Relaxed structures: NbPd5Zn

In NbPd5Zn, one Zn atom in 4 was replaced by Li or Al. All runs used one cell of 28 atoms, in which the atoms and the lattice relaxed.

NbPd5Zn (P4/mmm), relaxed in PBEsol:
{"group": "P4/mmm", "cell": {"a": 3.953, "c": 6.875}, "sites": [["Nb", "1a", 0, 0, 0], ["Pd", "1c", 0.5, 0.5, 0], ["Pd", "4i", 0, 0.5, 0.2729], ["Zn", "1d", 0.5, 0.5, 0.5]]}

NbPd5Zn (P4/mmm), relaxed in r2SCAN+SOC:
{"group": "P4/mmm", "cell": {"a": 3.981, "c": 6.909}, "sites": [["Nb", "1a", 0, 0, 0], ["Pd", "1c", 0.5, 0.5, 0], ["Pd", "4i", 0, 0.5, 0.2731], ["Zn", "1d", 0.5, 0.5, 0.5]]}

NbPd5Zn (P4/mmm), relaxed in HSE06:
{"group": "P4/mmm", "cell": {"a": 3.971, "c": 6.949}, "sites": [["Nb", "1a", 0, 0, 0], ["Pd", "1c", 0.5, 0.5, 0], ["Pd", "4i", 0, 0.5, 0.2704], ["Zn", "1d", 0.5, 0.5, 0.5]]}

NbPd5Zn (P4/mmm), relaxed in HISS:
{"group": "P4/mmm", "cell": {"a": 3.967, "c": 6.922}, "sites": [["Nb", "1a", 0, 0, 0], ["Pd", "1c", 0.5, 0.5, 0], ["Pd", "4i", 0, 0.5, 0.2708], ["Zn", "1d", 0.5, 0.5, 0.5]]}

Li substituting for Zn in NbPd5Zn (P4/mmm), 1 in 4, relaxed in r2SCAN:
{"group": "I4/mmm", "cell": {"a": 7.962, "c": 13.729}, "sites": [["Li", "2b", 0, 0, 0.5], ["Nb", "8f", 0.25, 0.25, 0.25], ["Pd", "4d", 0, 0.5, 0.25], ["Pd", "4e", 0, 0, 0.2505], ["Pd", "16n", 0, 0.2484, 0.3875], ["Pd", "16n", 0, 0.2502, 0.1129], ["Zn", "2a", 0, 0, 0], ["Zn", "4c", 0, 0.5, 0]]}

Li substituting for Zn in NbPd5Zn (P4/mmm), 1 in 4, relaxed in PBEsol:
{"group": "I4/mmm", "cell": {"a": 7.905, "c": 13.656}, "sites": [["Li", "2b", 0, 0, 0.5], ["Nb", "8f", 0.25, 0.25, 0.25], ["Pd", "4d", 0, 0.5, 0.25], ["Pd", "4e", 0, 0, 0.2506], ["Pd", "16n", 0, 0.2483, 0.3877], ["Pd", "16n", 0, 0.2502, 0.113], ["Zn", "2a", 0, 0, 0], ["Zn", "4c", 0, 0.5, 0]]}

Li substituting for Zn in NbPd5Zn (P4/mmm), 1 in 4, relaxed in r2SCAN+SOC:
{"group": "I4/mmm", "cell": {"a": 7.964, "c": 13.718}, "sites": [["Li", "2b", 0, 0, 0.5], ["Nb", "8f", 0.25, 0.25, 0.25], ["Pd", "4d", 0, 0.5, 0.25], ["Pd", "4e", 0, 0, 0.2505], ["Pd", "16n", 0, 0.2484, 0.3876], ["Pd", "16n", 0, 0.2502, 0.1128], ["Zn", "2a", 0, 0, 0], ["Zn", "4c", 0, 0.5, 0]]}

Li substituting for Zn in NbPd5Zn (P4/mmm), 1 in 4, relaxed in HSE06:
{"group": "I4/mmm", "cell": {"a": 7.946, "c": 13.791}, "sites": [["Li", "2b", 0, 0, 0.5], ["Nb", "8f", 0.25, 0.25, 0.25], ["Pd", "4d", 0, 0.5, 0.25], ["Pd", "4e", 0, 0, 0.2502], ["Pd", "16n", 0, 0.2482, 0.3862], ["Pd", "16n", 0, 0.2503, 0.1141], ["Zn", "2a", 0, 0, 0], ["Zn", "4c", 0, 0.5, 0]]}

Li substituting for Zn in NbPd5Zn (P4/mmm), 1 in 4, relaxed in HISS:
{"group": "I4/mmm", "cell": {"a": 7.936, "c": 13.753}, "sites": [["Li", "2b", 0, 0, 0.5], ["Nb", "8f", 0.25, 0.25, 0.25], ["Pd", "4d", 0, 0.5, 0.25], ["Pd", "4e", 0, 0, 0.25], ["Pd", "16n", 0, 0.2483, 0.3862], ["Pd", "16n", 0, 0.2503, 0.1139], ["Zn", "2a", 0, 0, 0], ["Zn", "4c", 0, 0.5, 0]]}

Al substituting for Zn in NbPd5Zn (P4/mmm), 1 in 4, relaxed in r2SCAN:
{"group": "I4/mmm", "cell": {"a": 7.961, "c": 13.792}, "sites": [["Al", "2b", 0, 0, 0.5], ["Nb", "8f", 0.25, 0.25, 0.25], ["Pd", "4d", 0, 0.5, 0.25], ["Pd", "4e", 0, 0, 0.2504], ["Pd", "16n", 0, 0.2494, 0.3883], ["Pd", "16n", 0, 0.2499, 0.1135], ["Zn", "2a", 0, 0, 0], ["Zn", "4c", 0, 0.5, 0]]}

Al substituting for Zn in NbPd5Zn (P4/mmm), 1 in 4, relaxed in PBEsol:
{"group": "I4/mmm", "cell": {"a": 7.906, "c": 13.736}, "sites": [["Al", "2b", 0, 0, 0.5], ["Nb", "8f", 0.25, 0.25, 0.25], ["Pd", "4d", 0, 0.5, 0.25], ["Pd", "4e", 0, 0, 0.2504], ["Pd", "16n", 0, 0.2496, 0.388], ["Pd", "16n", 0, 0.2499, 0.1137], ["Zn", "2a", 0, 0, 0], ["Zn", "4c", 0, 0.5, 0]]}

Al substituting for Zn in NbPd5Zn (P4/mmm), 1 in 4, relaxed in r2SCAN+SOC:
{"group": "I4/mmm", "cell": {"a": 7.961, "c": 13.79}, "sites": [["Al", "2b", 0, 0, 0.5], ["Nb", "8f", 0.25, 0.25, 0.25], ["Pd", "4d", 0, 0.5, 0.25], ["Pd", "4e", 0, 0, 0.2504], ["Pd", "16n", 0, 0.2494, 0.3883], ["Pd", "16n", 0, 0.2499, 0.1135], ["Zn", "2a", 0, 0, 0], ["Zn", "4c", 0, 0.5, 0]]}

Al substituting for Zn in NbPd5Zn (P4/mmm), 1 in 4, relaxed in HSE06:
{"group": "I4/mmm", "cell": {"a": 7.947, "c": 13.817}, "sites": [["Al", "2b", 0, 0, 0.5], ["Nb", "8f", 0.25, 0.25, 0.25], ["Pd", "4d", 0, 0.5, 0.25], ["Pd", "4e", 0, 0, 0.2505], ["Pd", "16n", 0, 0.249, 0.3877], ["Pd", "16n", 0, 0.25, 0.1147], ["Zn", "2a", 0, 0, 0], ["Zn", "4c", 0, 0.5, 0]]}

Al substituting for Zn in NbPd5Zn (P4/mmm), 1 in 4, relaxed in HISS:
{"group": "I4/mmm", "cell": {"a": 7.937, "c": 13.769}, "sites": [["Al", "2b", 0, 0, 0.5], ["Nb", "8f", 0.25, 0.25, 0.25], ["Pd", "4d", 0, 0.5, 0.25], ["Pd", "4e", 0, 0, 0.2505], ["Pd", "16n", 0, 0.249, 0.3879], ["Pd", "16n", 0, 0.25, 0.1145], ["Zn", "2a", 0, 0, 0], ["Zn", "4c", 0, 0.5, 0]]}
